Relaxed structures: VMo2O8

In VMo2O8, a fraction x of the Mo atoms was replaced by Re. Every composition used one cell of 11 atoms with 2 of these sites, and the atoms and the lattice relaxed.

VMo2O8 (P-3m1), spin-polarized, relaxed in vdW-DF2 (VASP):
{"group": "P-3m1", "cell": {"a": 5.697, "c": 6.205}, "sites": [["Mo", "2d", "1/3", "2/3", 0.2812], ["O", "2d", "1/3", "2/3", 0.5618], ["O", "6i", 0.1599, 0.3198, 0.1793], ["V", "1a", 0, 0, 0]]}

VReMoO8 (P3m1), spin-polarized, relaxed in rev-vdW-DF2 (VASP):
{"group": "P3m1", "cell": {"a": 5.662, "c": 5.989}, "sites": [["Mo", "1c", "2/3", "1/3", 0.7139], ["O", "1b", "1/3", "2/3", 0.5756], ["O", "1c", "2/3", "1/3", 0.425], ["O", "3d", 0.1635, 0.327, 0.186], ["O", "3d", 0.3227, 0.1614, 0.8175], ["Re", "1b", "1/3", "2/3", 0.2856], ["V", "1a", 0, 0, 0.9895]]}

VReMoO8 (P3m1), spin-polarized, relaxed in vdW-DF2 (VASP):
{"group": "P3m1", "cell": {"a": 5.767, "c": 6.182}, "sites": [["Mo", "1c", "2/3", "1/3", 0.7172], ["O", "1b", "1/3", "2/3", 0.5658], ["O", "1c", "2/3", "1/3", 0.434], ["O", "3d", 0.1649, 0.3298, 0.1849], ["O", "3d", 0.3244, 0.1622, 0.8196], ["Re", "1b", "1/3", "2/3", 0.2821], ["V", "1a", 0, 0, 0.9875]]}

VRe2O8 (P-3m1), spin-polarized, relaxed in rev-vdW-DF2 (VASP) (doubtful):
{"group": "P-3m1", "cell": {"a": 5.679, "c": 5.998}, "sites": [["O", "2d", "1/3", "2/3", 0.577], ["O", "6i", 0.1637, 0.3274, 0.1834], ["Re", "2d", "1/3", "2/3", 0.2859], ["V", "1a", 0, 0, 0]]}

VRe2O8 (P-3m1), spin-polarized, relaxed in vdW-DF2 (VASP):
{"group": "P-3m1", "cell": {"a": 5.807, "c": 6.199}, "sites": [["O", "2d", "1/3", "2/3", 0.5672], ["O", "6i", 0.1655, 0.3311, 0.1854], ["Re", "2d", "1/3", "2/3", 0.2829], ["V", "1a", 0, 0, 0]]}
